Relaxed structures: GeC

Films of GeC with (11-20) faces were cut to different thicknesses. Each has the bulk's composition, and bare surfaces. The in-plane lattice was held at the bulk's, and all atoms relaxed.

The (11-20) surface of GeC (R-3m), 4.9 Å film, relaxed in PBE (GPAW):
12
Lattice="5.8243 -0.0023 0 -1.8217 5.343 0 0 0 16.2523" pbc="T T F"
Ge 3.558 2.4 6.289
Ge 0.444 2.941 6.289
C 3.459 0.378 6.599
C 0.543 4.963 6.599
Ge 1.176 0.377 8.126
C 1.322 2.409 8.126
C 2.681 2.931 8.126
Ge 2.826 4.964 8.126
C 3.459 0.378 9.654
C 0.543 4.963 9.654
Ge 3.558 2.4 9.964
Ge 0.444 2.941 9.964

The (11-20) surface of GeC (R-3m), 8.1 Å film, relaxed in PBE (GPAW):
20
Lattice="5.8243 -0.0023 0 -1.8217 5.343 0 0 0 19.5046" pbc="T T F"
Ge 3.53 2.417 6.276
Ge 0.472 2.924 6.276
C 3.433 0.414 6.676
C 0.57 4.927 6.676
Ge 1.178 0.382 8.108
C 1.299 2.4 8.135
C 2.704 2.94 8.135
Ge 2.824 4.959 8.108
C 3.608 0.273 9.752
Ge 3.732 2.311 9.752
Ge 0.271 3.029 9.752
C 0.394 5.067 9.752
Ge 1.178 0.382 11.397
C 1.299 2.4 11.369
C 2.704 2.94 11.369
Ge 2.824 4.959 11.397
C 3.433 0.414 12.828
C 0.57 4.927 12.828
Ge 3.53 2.417 13.229
Ge 0.472 2.924 13.229
